MnTi2PbO6 (R3)

This crystal was built from MnTi2SnO6 (R3; itself made from MnTiO3 by substitution) by replacing Sn by Pb.

We optimised the atoms and lattice with plane-wave PBEsol in GPAW, keeping the symmetry. We then ran r2SCAN (VASP) and WC (Quantum ESPRESSO) on the result. For comparison we relaxed it with the machine-learned potential PET-OMat-S.

Computing times, on virtual CPUs of a shared server
Method | k-points | One run
PBEsol (GPAW) | 7×7×7 | 3.8 min on 8 CPUs
WC (Quantum ESPRESSO) | 7×7×7 | not given
r2SCAN (VASP) | 7×7×7 | not given
PET-OMat-S | n/a | under 1 s on 1 CPU
One run is the wall time to compute the 10-atom cell from scratch, at fixed geometry with those k-points, plus any analysis of its bands, orbitals and charges, which differs between methods.

Spin-orbit coupling is left out of the properties listed below, though the crystal holds Pb. The formation energy's elemental references include antiferromagnetic fcc Mn. The spins were started parallel, and another order may lie lower.

Property | Method and value
Band gap (eV) | PBEsol gives 1.24, r2SCAN gives 1.87, WC gives 1.42
Formation energy (eV/atom) | PBEsol gives −2.306
Spin moment per atom (μB) | PBEsol gives 0.50, r2SCAN gives 0.50, WC gives 0.50
Volume per atom (Å³) | PBEsol gives 11.49, PET-OMat-S gives 12.10
Bulk modulus (GPa) | PET-OMat-S gives 115

In PBEsol the valence edge is mainly Mn d and O p; the conduction edge is mainly Ti d.

At 0 K, PET-OMat-S finds no imaginary vibration in a supercell of 80 atoms.

The crystal is trigonal, R3 (No. 146, hexagonal axes), with a = 5.375 Å, c = 13.781 Å. Its sites are O 9b (0.2779, 0.3341, 0.0988), 9b (0.0099, 0.4589, 0.2687); Ti 3a (0, 0, 0.4976), 3a (0, 0, 0.0026); Mn 3a (0, 0, 0.7205); Pb 3a (0, 0, 0.2441). Ti has 6 O at 1.86 to 2.13 Å; Mn has 6 O at 2.18 to 2.23 Å; Pb has 6 O at 2.46 to 2.60 Å.